Tetragonal BaGeBr4 from first principles

BaGeBr4 was built from BaGeF4 (P4/nmm; itself made from BaSnF4 by substitution) by replacing F by Br.

Method
Structure relaxed by rev-vdW-DF2 in the program Quantum ESPRESSO. Also run on that structure: the hybrid HSE06@PBE (GPAW) and r2SCAN+rVV10 (VASP).

Computing times, on virtual CPUs of a shared server
Method | k-points | One run
rev-vdW-DF2 (Quantum ESPRESSO) | 5×5×2 | 2.9 min on 8 CPUs
r2SCAN+rVV10 (VASP) | 5×5×2 | not given
HSE06@PBE (GPAW) | 3×3×1 | not given
One run is the wall time to compute the 12-atom cell from scratch, at fixed geometry with those k-points, plus any analysis of its bands, orbitals and charges, which differs between methods.

A machine-learned potential finds that this structure, once disturbed, distorts and gains at least 44 meV per atom. The HSE06@PBE k-mesh misses a band edge, which was reached by a step of 0.72 eV along the rev-vdW-DF2 bands. The formation energy's elemental references include the Br2 molecule. In rev-vdW-DF2, the valence edge lies off the points of symmetry and was only roughly located, which at times puts the hole mass 10% or more off.

Structure
The crystal is tetragonal (P4/nmm). Its primitive cell in POSCAR format:
BaGeBr4
1.0
5.4967 0 0
0 5.4967 0
0 0 12.5461
Br Ge Ba
8 2 2
Direct
0 0 0.8513
0.5 0.5 0.8513
0.5 0.5 0.1487
0 0 0.1487
0 0 0.5
0.5 0.5 0.5
0 0.5 0.3166
0.5 0 0.6834
0 0.5 0.1178
0.5 0 0.8822
0 0.5 0.6573
0.5 0 0.3427

Ge has 5 Br at 2.49 to 2.78 Å.

Properties
Property | Method and value
Band gap (eV) | rev-vdW-DF2 gives 2.29, HSE06@PBE gives 3.25, r2SCAN+rVV10 gives 2.58
Formation energy (eV/atom) | rev-vdW-DF2 gives −1.599
Volume per atom (Å³) | rev-vdW-DF2 gives 31.59
Harmonic-mean electron mass (m_e) | rev-vdW-DF2 gives 0.400, r2SCAN+rVV10 gives 0.401
Harmonic-mean hole mass (m_e) | rev-vdW-DF2 gives 0.92, r2SCAN+rVV10 gives 1.07

In rev-vdW-DF2 the gap is indirect; the valence edge is mainly Br p; the conduction edge is mainly Ge p.